Crystal record: In4GaP3Bi2 (Imm2)

This crystal was modelled from In4GaP3Sb2 (Imm2; itself made from InP by substitution) by replacing Sb by Bi.

Structure relaxed by r2SCAN in our DFT code. Relaxed separately: PBEsol (our DFT code).

Computing times, on virtual CPUs of a shared AMD EPYC server
Method | k-points | One run
r2SCAN (our DFT code) | 7×7×7 | 3.5 min on 1 CPU
PBEsol (our DFT code) | 7×7×7 | 1.8 min on 1 CPU
TASK (VASP) | 7×7×7 | not given
r2SCAN+SOC (our DFT code) | 7×7×7 | 5.5 min on 4 CPUs
HSE06 (our DFT code) | 7×7×7 | 85 s on 16 CPUs
One run is the wall time to compute the 10-atom cell from scratch, at fixed geometry with those k-points, plus any analysis of its bands, orbitals and charges, which differs between methods.

The formation energy's elemental references include orthorhombic P. For the thermal conductivity, force constants were fitted to randomly displaced supercells, with k-meshes of their own, for the phonons' Boltzmann equation with three-phonon, four-phonon and isotope scattering. The crystal is perfect, ordered and at its 0 K volume, and conduction and scattering by electrons are left out. With r2SCAN or PBEsol, half of about 90 measured crystals came within a fifth and nine in ten within a factor of 2, not counting the softest and most anharmonic, for which no value is given. Where a gap was too narrow for Born charges, long-range dipole forces are left out, which in tests changed a value by up to about 10%. A random alloy can conduct several times less than an ordered one, and tens of times less if its masses differ widely.

data_In4GaP3Bi2
_symmetry_space_group_name_H-M 'Imm2'
_symmetry_Int_Tables_number 44
_cell_length_a 4.322
_cell_length_b 4.356
_cell_length_c 30.986
_cell_angle_alpha 90
_cell_angle_beta 90
_cell_angle_gamma 90
loop_
_atom_site_label
_atom_site_fract_x
_atom_site_fract_y
_atom_site_fract_z
P1 0 0.5 0.3557
P2 0.5 0 0.4475
P3 0.5 0 0.039
Ga1 0 0 0.816
In1 0 0 0.9928
In2 0 0 0.5847
In3 0 0 0.2039
In4 0 0 0.4016
Bi1 0 0.5 0.1449
Bi2 0.5 0 0.2639

At 0 K, r2SCAN finds no imaginary vibration at the zone centre, though PBEsol finds a vibration that is very soft or unstable.

Property | r2SCAN | PBEsol
Formation energy (eV/atom) | −0.183 | −0.048
Volume per atom (Å³) | 29.17 | 28.77
Mean lattice thermal conductivity at 300 K (W/(m K)) | 2.9 | n/a

It has no band gap in r2SCAN. It has none in HSE06 either.